Relaxed structures: HfSe2

In strained HfSe2, one Se atom in 18 was replaced by P, Cl or As. All runs used one cell of 27 atoms, in which the atoms and the lattice normal to the strained plane relaxed.

P substituting for Se in HfSe2 (P-3m1), under -0.75% of biaxial strain in the (0001) plane, 1 in 18, relaxed in PBE+D3(BJ) (GPAW):
{"group": "R3m", "cell": {"a": 11.062, "c": 18.034}, "sites": [["Hf", "9b", 0.1079, 0.2157, 0.558], ["Hf", "9b", 0.1105, 0.5552, 0.8892], ["Hf", "9b", 0.1109, 0.2218, 0.888], ["P", "3a", 0, 0, 0.6394], ["Se", "3a", 0, 0, 0.311], ["Se", "3a", 0, 0, 0.977], ["Se", "9b", 0.2215, 0.4431, 0.1334], ["Se", "9b", 0.2216, 0.4432, 0.4669], ["Se", "9b", 0.2218, 0.1109, 0.1335], ["Se", "18c", 0.0009, 0.3337, 0.9776]]}

Cl substituting for Se in HfSe2 (P-3m1), under -0.75% of biaxial strain in the (0001) plane, 1 in 18, relaxed in PBE+D3(BJ) (GPAW):
{"group": "R3m", "cell": {"a": 11.062, "c": 18.311}, "sites": [["Cl", "3a", 0, 0, 0.6342], ["Hf", "9b", 0.1023, 0.5511, 0.2187], ["Hf", "9b", 0.1101, 0.555, 0.5586], ["Hf", "9b", 0.1108, 0.2217, 0.2223], ["Se", "3a", 0, 0, 0.3103], ["Se", "3a", 0, 0, 0.9787], ["Se", "9b", 0.2183, 0.1092, 0.8012], ["Se", "9b", 0.221, 0.1105, 0.4683], ["Se", "9b", 0.2216, 0.4432, 0.8022], ["Se", "18c", 0.0007, 0.3305, 0.6438]]}

As substituting for Se in HfSe2 (P-3m1), under -0.75% of biaxial strain in the (0001) plane, 1 in 18, relaxed in PBE+D3(BJ) (GPAW):
{"group": "R3m", "cell": {"a": 11.062, "c": 18.072}, "sites": [["As", "3a", 0, 0, 0.6462], ["Hf", "9b", 0.1094, 0.2188, 0.5565], ["Hf", "9b", 0.111, 0.5555, 0.8888], ["Hf", "9b", 0.1111, 0.5555, 0.5552], ["Se", "3a", 0, 0, 0.3106], ["Se", "3a", 0, 0, 0.9769], ["Se", "9b", 0.2217, 0.4435, 0.1335], ["Se", "9b", 0.2221, 0.1111, 0.1334], ["Se", "9b", 0.2222, 0.1111, 0.8001], ["Se", "18c", 0.0008, 0.3339, 0.9773]]}
